Computed properties of ZrSn3S6Se2 (Cm)

This crystal was built from TiSn3S6Se2 (Cm; itself made from SnS2 by substitution) by replacing Ti by Zr.

How was it computed?
The geometry is from PBEsol (GPAW, 550 eV cutoff) under symmetry constraints. Values from the machine-learned potential MACE-MPA-0 follow a separate relaxation.

Computing times, on virtual CPUs of a shared server
Method | k-points | One run
PBEsol (GPAW) | 5×5×5 | 4.5 min on 8 CPUs
MACE-MPA-0 | n/a | under 1 s on 1 CPU
One run is the wall time to compute the 12-atom cell from scratch, at fixed geometry with those k-points, plus any analysis of its bands, orbitals and charges, which differs between methods.

The formation energy's elemental references include the S8 molecule.

Where are the atoms?
The crystal is monoclinic (Cm). Its primitive cell in POSCAR format:
ZrSn3S6Se2
1.0
2.1501 3.7442 6.0111
2.1501 -3.7442 6.0111
4.2277 0 -5.9848
S Zr Se Sn
6 1 2 3
Direct
0.6306 0.6306 0.8704
0.6147 0.1363 0.3862
0.1363 0.6147 0.3862
0.1248 0.1248 0.8676
0.1254 0.6125 0.8747
0.6125 0.1254 0.8747
0.3941 0.3941 0.6644
0.626 0.626 0.364
0.1253 0.1253 0.356
0.3691 0.3691 0.128
0.3653 0.8759 0.6139
0.8759 0.3653 0.6139

Zr has 5 S at 2.48 to 2.62 and 1 Se at 2.82 Å.

What is known of its stability?
At 0 K, MACE-MPA-0 finds no imaginary vibration at the zone centre.

What does the calculation predict?
Property | Method and value
Band gap (eV) | PBEsol gives 0.28
Formation energy (eV/atom) | PBEsol gives −0.650, MACE-MPA-0 gives −0.629
Volume per atom (Å³) | PBEsol gives 23.89, MACE-MPA-0 gives 25.15
Bulk modulus (GPa) | MACE-MPA-0 gives 32

The PBEsol gap is so narrow that the bands may be crossed or inverted.